Relaxed structures: BiSbSe3

In BiSbSe3, every Bi atom was replaced by Sc or In. Each began in the structure of BiSbSe3, and the atoms and the lattice relaxed within its symmetry.

BiSbSe3 (R3m), unstable to distortion according to a learned potential, relaxed in PBEsol (VASP):
{"group": "R3m", "cell": {"a": 4.056, "c": 27.002}, "sites": [["Bi", "3a", 0, 0, 0.3975], ["Sb", "3a", 0, 0, 0.8164], ["Se", "3a", 0, 0, 0.0018], ["Se", "3a", 0, 0, 0.209], ["Se", "3a", 0, 0, 0.6004]]}

ScSbSe3 (R3m), unstable to distortion according to a learned potential, relaxed in PBEsol (VASP):
{"group": "R3m", "cell": {"a": 3.872, "c": 28.376}, "sites": [["Sb", "3a", 0, 0, 0.1907], ["Sc", "3a", 0, 0, 0.5986], ["Se", "3a", 0, 0, 0.4116], ["Se", "3a", 0, 0, 0.7961], ["Se", "3a", 0, 0, 0.978]]}

InSbSe3 (R3m), unstable to distortion according to a learned potential, relaxed in PBEsol (VASP):
{"group": "R3m", "cell": {"a": 4.035, "c": 25.806}, "sites": [["In", "3a", 0, 0, 0.6027], ["Sb", "3a", 0, 0, 0.1894], ["Se", "3a", 0, 0, 0.4001], ["Se", "3a", 0, 0, 0.7919], ["Se", "3a", 0, 0, 0.9909]]}

InSbSe3 (R3m), held on the lattice of BiSbSe3, relaxed in PBEsol (VASP):
{"group": "R3m", "cell": {"a": 4.055, "c": 27.011}, "sites": [["In", "3a", 0, 0, 0.6028], ["Sb", "3a", 0, 0, 0.1884], ["Se", "3a", 0, 0, 0.4032], ["Se", "3a", 0, 0, 0.7932], ["Se", "3a", 0, 0, 0.9874]]}
